Relaxed structures: PbTiO3

In PbTiO3, a fraction x of the Pb atoms was replaced by Ba. Every composition used one cell of 10 atoms with 2 of these sites, and the atoms and the lattice relaxed.

BaPbTi2O6 (I4mm), relaxed in PBE (VASP):
{"group": "I4mm", "cell": {"a": 5.501, "c": 9.406}, "sites": [["Ba", "2a", 0, 0, 0.0434], ["O", "4b", 0, 0.5, 0.4838], ["O", "8c", 0.246, 0.246, 0.7502], ["Pb", "2a", 0, 0, 0.5847], ["Ti", "4b", 0, 0.5, 0.2968]]}
